Computed properties of LaYIr4 (F-43m)

LaYIr4 was built from LaYRu4 (F-43m) by replacing Ru by Ir.

How was it computed?
The geometry is from PBEsol (our DFT code, 420 eV cutoff) under symmetry constraints. Values from r2SCAN (our DFT code) follow a separate relaxation.

Computing times, on virtual CPUs of a shared AMD EPYC server
Method | k-points | One run
PBEsol (our DFT code) | 9×9×9 | 31 s on 1 CPU
r2SCAN (our DFT code) | 9×9×9 | 38 s on 1 CPU
mBEEF (VASP) | 9×9×9 | not given
HSE06 (our DFT code) | 7×7×7 | 1.7 min on 6 CPUs
One run is the wall time to compute the 6-atom cell from scratch, at fixed geometry with those k-points, plus any analysis of its bands, orbitals and charges, which differs between methods.

The plasma energy is the unscreened one, from the bands' slopes on the Fermi surface, which was sampled on a fine grid of its own, and not on the k-mesh. It is not the plasmon's energy, which is shifted by transitions between bands. Among metals that have been measured, Drude fits to optical data mostly come within 10% of such values for simple and noble metals. They are up to about 40% lower for transition metals and their compounds, and lower still for strongly correlated ones. Spin-orbit coupling can matter with Ir: in tests on metals with 5d elements, it lowered the plasma energy by 5% typically and 17% at most. The resistivity is only the part that phonons cause in a perfect, ordered crystal, by the Boltzmann equation with harmonic phonons and no thermal expansion. In tests, half of 74 compounds measured 1.1 to 2 times r2SCAN's value, or 1.2 to 2.1 times PBEsol's, in part from their defects. A quarter measured more, carbides often several times as much, and a few about a third less than was computed. Spin-orbit coupling is left out, and can matter with Ir: in tests with Ta, W, Re, Ir and Pt, leaving it out put the resistivity 4 to 36% low.

Where are the atoms?
{"space_group": "F-43m (No. 216)", "abc_angstrom": [7.572, 7.572, 7.572], "angles": [90, 90, 90], "sites": [["Y", "4c", 0.25, 0.25, 0.25], ["Ir", "16e", 0.1247, 0.1247, 0.6247], ["La", "4a", 0, 0, 0]]}

What is known of its stability?
At 0 K, PBEsol finds no imaginary vibration in a supercell of 48 atoms.

What does the calculation predict?
Method | Formation energy (eV/atom) | Volume per atom (Å³) | Resistivity from phonons at 300 K (mean over directions), in μΩ cm | Drude plasma energy (mean over directions), in eV
PBEsol | −0.708 | 18.09 | n/a | 2.18
r2SCAN | −0.802 | 18.48 | 77.8 | 2.23

It has no band gap in PBEsol, and the states at the Fermi level are mainly Ir d. It has none in HSE06 either.